Relaxed structures: LuNiFeO4

Biaxial strain was applied to LuNiFeO4 in the (0001) plane. Positive strain is tensile. The atoms and the rest of the lattice relaxed, so that the only stress is the imposed one.

LuNiFeO4 (R3m), +1.2% biaxial strain in the (0001) plane, spin-polarized, relaxed in PBE (VASP):
{"group": "R3m", "cell": {"a": 3.46, "c": 24.192}, "sites": [["Fe", "3a", 0, 0, 0.7887], ["Lu", "3a", 0, 0, 0.0014], ["Ni", "3a", 0, 0, 0.2137], ["O", "3a", 0, 0, 0.1242], ["O", "3a", 0, 0, 0.295], ["O", "3a", 0, 0, 0.7111], ["O", "3a", 0, 0, 0.8659]]}

LuNiFeO4 (R3m), +2.4% biaxial strain in the (0001) plane, spin-polarized, relaxed in PBE (VASP):
{"group": "R3m", "cell": {"a": 3.501, "c": 23.885}, "sites": [["Fe", "3a", 0, 0, 0.2113], ["Lu", "3a", 0, 0, 0.9987], ["Ni", "3a", 0, 0, 0.7867], ["O", "3a", 0, 0, 0.133], ["O", "3a", 0, 0, 0.2894], ["O", "3a", 0, 0, 0.7045], ["O", "3a", 0, 0, 0.8763]]}

LuNiFeO4 (R3m), +3.6% biaxial strain in the (0001) plane, spin-polarized, relaxed in PBE (VASP):
{"group": "R3m", "cell": {"a": 3.542, "c": 23.542}, "sites": [["Fe", "3a", 0, 0, 0.7887], ["Lu", "3a", 0, 0, 0.0008], ["Ni", "3a", 0, 0, 0.2129], ["O", "3a", 0, 0, 0.1234], ["O", "3a", 0, 0, 0.2959], ["O", "3a", 0, 0, 0.71], ["O", "3a", 0, 0, 0.8682]]}

LuNiFeO4 (R3m), +3.6% biaxial strain in the (0001) plane, other dimensions held, spin-polarized, relaxed in PBE (VASP):
{"group": "R3m", "cell": {"a": 3.542, "c": 24.5}, "sites": [["Fe", "3a", 0, 0, 0.7878], ["Lu", "3a", 0, 0, 0.998], ["Ni", "3a", 0, 0, 0.2131], ["O", "3a", 0, 0, 0.1278], ["O", "3a", 0, 0, 0.294], ["O", "3a", 0, 0, 0.7088], ["O", "3a", 0, 0, 0.8704]]}
